Relaxed structures: Ir2RhNiAl4

One point defect at a time was put into Ir2RhNiAl4: Al vacancy (next to 6 Al, 4 Ir and 4 Ni); Ir-on-Ni antisite; Ni-on-Ir antisite (8-fold site). The perfect cell has 32 atoms. Its lattice was held, and the atoms relaxed.

Ir2RhNiAl4 (P4mm), relaxed in r2SCAN:
{"group": "P4mm", "cell": {"a": 2.972, "c": 11.739}, "sites": [["Al", "1a", 0, 0, 0.1283], ["Al", "1a", 0, 0, 0.3865], ["Al", "1a", 0, 0, 0.6159], ["Al", "1a", 0, 0, 0.869], ["Ir", "1b", 0.5, 0.5, 0.2569], ["Ir", "1b", 0.5, 0.5, 0.9991], ["Ni", "1b", 0.5, 0.5, 0.5008], ["Rh", "1b", 0.5, 0.5, 0.7435]]}

Ir2RhNiAl4 (P4mm), relaxed in PBEsol:
{"group": "P4mm", "cell": {"a": 2.96, "c": 11.792}, "sites": [["Al", "1b", 0.5, 0.5, 0.128], ["Al", "1b", 0.5, 0.5, 0.3863], ["Al", "1b", 0.5, 0.5, 0.6163], ["Al", "1b", 0.5, 0.5, 0.8692], ["Ir", "1a", 0, 0, 0.2564], ["Ir", "1a", 0, 0, 0.9991], ["Ni", "1a", 0, 0, 0.5008], ["Rh", "1a", 0, 0, 0.744]]}

A neutral Al vacancy (next to 6 Al, 4 Ir and 4 Ni) in Ir2RhNiAl4 (P4mm), 32-atom cell, relaxed in r2SCAN:
{"group": "I4mm", "cell": {"a": 5.943, "c": 23.478}, "sites": [["Al", "2a", 0, 0, 0.0589], ["Al", "2a", 0, 0, 0.1821], ["Al", "2a", 0, 0, 0.3146], ["Al", "2a", 0, 0, 0.4448], ["Al", "2a", 0, 0, 0.6832], ["Al", "2a", 0, 0, 0.8145], ["Al", "2a", 0, 0, 0.9432], ["Al", "4b", 0, 0.5, 0.0588], ["Al", "4b", 0, 0.5, 0.1845], ["Al", "4b", 0, 0.5, 0.3147], ["Al", "4b", 0, 0.5, 0.4428], ["Ir", "8c", 0.2484, 0.2484, 0.6206], ["Ir", "8c", 0.2499, 0.2499, 0.2503], ["Ni", "8c", 0.249, 0.249, 0.5002], ["Rh", "8c", 0.2498, 0.2498, 0.3791]]}

A neutral Al vacancy (next to 6 Al, 4 Ir and 4 Ni) in Ir2RhNiAl4 (P4mm), 32-atom cell, relaxed in PBEsol:
{"group": "I4mm", "cell": {"a": 5.92, "c": 23.584}, "sites": [["Al", "2a", 0, 0, 0.0589], ["Al", "2a", 0, 0, 0.182], ["Al", "2a", 0, 0, 0.3147], ["Al", "2a", 0, 0, 0.4447], ["Al", "2a", 0, 0, 0.6835], ["Al", "2a", 0, 0, 0.8146], ["Al", "2a", 0, 0, 0.9432], ["Al", "4b", 0, 0.5, 0.0586], ["Al", "4b", 0, 0.5, 0.1845], ["Al", "4b", 0, 0.5, 0.3147], ["Al", "4b", 0, 0.5, 0.4427], ["Ir", "8c", 0.2479, 0.2479, 0.6205], ["Ir", "8c", 0.2498, 0.2498, 0.2503], ["Ni", "8c", 0.2485, 0.2485, 0.5003], ["Rh", "8c", 0.2498, 0.2498, 0.379]]}

A neutral Ir-on-Ni antisite in Ir2RhNiAl4 (P4mm), 32-atom cell, relaxed in r2SCAN:
{"group": "I4mm", "cell": {"a": 5.943, "c": 23.478}, "sites": [["Al", "8c", 0.2451, 0.2451, 0.6907], ["Al", "8c", 0.2458, 0.2458, 0.808], ["Al", "8c", 0.2496, 0.2496, 0.4364], ["Al", "8c", 0.2498, 0.2498, 0.065], ["Ir", "2a", 0, 0, 0.0008], ["Ir", "2a", 0, 0, 0.2493], ["Ir", "2a", 0, 0, 0.3726], ["Ir", "2a", 0, 0, 0.5], ["Ir", "2a", 0, 0, 0.8732], ["Ir", "4b", 0, 0.5, 0.0005], ["Ir", "4b", 0, 0.5, 0.3725], ["Ni", "2a", 0, 0, 0.7497], ["Ni", "4b", 0, 0.5, 0.2498], ["Rh", "2a", 0, 0, 0.1274], ["Rh", "2a", 0, 0, 0.6266], ["Rh", "4b", 0, 0.5, 0.1273]]}

A neutral Ir-on-Ni antisite in Ir2RhNiAl4 (P4mm), 32-atom cell, relaxed in PBEsol:
{"group": "I4mm", "cell": {"a": 5.92, "c": 23.584}, "sites": [["Al", "8c", 0.2448, 0.2448, 0.6905], ["Al", "8c", 0.2454, 0.2454, 0.808], ["Al", "8c", 0.2496, 0.2496, 0.4365], ["Al", "8c", 0.2497, 0.2497, 0.065], ["Ir", "2a", 0, 0, 0.001], ["Ir", "2a", 0, 0, 0.2493], ["Ir", "2a", 0, 0, 0.3724], ["Ir", "2a", 0, 0, 0.4998], ["Ir", "2a", 0, 0, 0.8736], ["Ir", "4b", 0, 0.5, 0.0005], ["Ir", "4b", 0, 0.5, 0.3726], ["Ni", "2a", 0, 0, 0.7497], ["Ni", "4b", 0, 0.5, 0.2498], ["Rh", "2a", 0, 0, 0.1277], ["Rh", "2a", 0, 0, 0.6262], ["Rh", "4b", 0, 0.5, 0.1272]]}

A neutral Ni-on-Ir antisite (8-fold site) in Ir2RhNiAl4 (P4mm), 32-atom cell, relaxed in r2SCAN:
{"group": "I4mm", "cell": {"a": 5.943, "c": 23.478}, "sites": [["Al", "8c", 0.2461, 0.2461, 0.0641], ["Al", "8c", 0.2464, 0.2464, 0.937], ["Al", "8c", 0.2496, 0.2496, 0.3074], ["Al", "8c", 0.2497, 0.2497, 0.6916], ["Ir", "2a", 0, 0, 0.3726], ["Ir", "2a", 0, 0, 0.5004], ["Ir", "2a", 0, 0, 0.8716], ["Ir", "4b", 0, 0.5, 0.0004], ["Ir", "4b", 0, 0.5, 0.3721], ["Ni", "2a", 0, 0, 0.0001], ["Ni", "2a", 0, 0, 0.2506], ["Ni", "2a", 0, 0, 0.7486], ["Ni", "4b", 0, 0.5, 0.2497], ["Rh", "2a", 0, 0, 0.1287], ["Rh", "2a", 0, 0, 0.6273], ["Rh", "4b", 0, 0.5, 0.1277]]}

A neutral Ni-on-Ir antisite (8-fold site) in Ir2RhNiAl4 (P4mm), 32-atom cell, relaxed in PBEsol:
{"group": "I4mm", "cell": {"a": 5.92, "c": 23.584}, "sites": [["Al", "8c", 0.246, 0.246, 0.0641], ["Al", "8c", 0.2463, 0.2463, 0.9371], ["Al", "8c", 0.2496, 0.2496, 0.3074], ["Al", "8c", 0.2497, 0.2497, 0.6914], ["Ir", "2a", 0, 0, 0.3728], ["Ir", "2a", 0, 0, 0.5005], ["Ir", "2a", 0, 0, 0.8716], ["Ir", "4b", 0, 0.5, 0.0005], ["Ir", "4b", 0, 0.5, 0.3722], ["Ni", "2a", 0, 0, 0.0002], ["Ni", "2a", 0, 0, 0.2506], ["Ni", "2a", 0, 0, 0.7486], ["Ni", "4b", 0, 0.5, 0.2497], ["Rh", "2a", 0, 0, 0.1287], ["Rh", "2a", 0, 0, 0.627], ["Rh", "4b", 0, 0.5, 0.1275]]}
